Relaxed structures: AuSb2

The amount of Bi in AuSb2 was varied, by putting it in place of one Sb atom in cells of 24 and 12 atoms. In each cell the atoms and the lattice relaxed.

Bi substituting for Sb in AuSb2 (Pa-3), 6.25% Bi, relaxed in r2SCAN (VASP):
{"group": "R3", "cell": {"a": 9.564, "c": 23.245}, "sites": [["Au", "3a", 0, 0, 0.4997], ["Au", "3a", 0, 0, 0.9998], ["Au", "9b", 0.0008, 0.5003, 0.9999], ["Au", "9b", 0.1701, 0.829, 0.8339], ["Bi", "3a", 0, 0, 0.8121], ["Sb", "3a", 0, 0, 0.1902], ["Sb", "3a", 0, 0, 0.3139], ["Sb", "3a", 0, 0, 0.6846], ["Sb", "9b", 0.0016, 0.2507, 0.0626], ["Sb", "9b", 0.0019, 0.251, 0.5623], ["Sb", "9b", 0.0839, 0.6691, 0.1041], ["Sb", "9b", 0.0841, 0.6687, 0.6039]]}

Bi substituting for Sb in AuSb2 (Pa-3), 6.25% Bi, relaxed in PBEsol (VASP):
{"group": "R3", "cell": {"a": 9.479, "c": 23.02}, "sites": [["Au", "3a", 0, 0, 0.4997], ["Au", "3a", 0, 0, 0.9998], ["Au", "9b", 0.0006, 0.5001, 0.9998], ["Au", "9b", 0.17, 0.8289, 0.8338], ["Bi", "3a", 0, 0, 0.8127], ["Sb", "3a", 0, 0, 0.19], ["Sb", "3a", 0, 0, 0.3152], ["Sb", "3a", 0, 0, 0.6835], ["Sb", "9b", 0.0003, 0.2502, 0.562], ["Sb", "9b", 0.0004, 0.7498, 0.9376], ["Sb", "9b", 0.0829, 0.667, 0.1044], ["Sb", "9b", 0.0837, 0.4165, 0.7289]]}

Bi substituting for Sb in AuSb2 (Pa-3), 12.5% Bi, relaxed in r2SCAN (VASP):
{"group": "R3", "cell": {"a": 9.622, "c": 11.58}, "sites": [["Au", "3a", 0, 0, 0.9985], ["Au", "9b", 0.0076, 0.5038, 0.0005], ["Bi", "3a", 0, 0, 0.6294], ["Sb", "3a", 0, 0, 0.3752], ["Sb", "9b", 0.003, 0.2528, 0.8744], ["Sb", "9b", 0.0852, 0.6699, 0.7907]]}

Bi substituting for Sb in AuSb2 (Pa-3), 12.5% Bi, relaxed in PBEsol (VASP):
{"group": "R3", "cell": {"a": 9.543, "c": 11.448}, "sites": [["Au", "3a", 0, 0, 0.9983], ["Au", "9b", 0.0078, 0.5039, 0.0003], ["Bi", "3a", 0, 0, 0.6318], ["Sb", "3a", 0, 0, 0.3741], ["Sb", "9b", 0.0009, 0.2519, 0.8752], ["Sb", "9b", 0.0844, 0.6682, 0.7898]]}
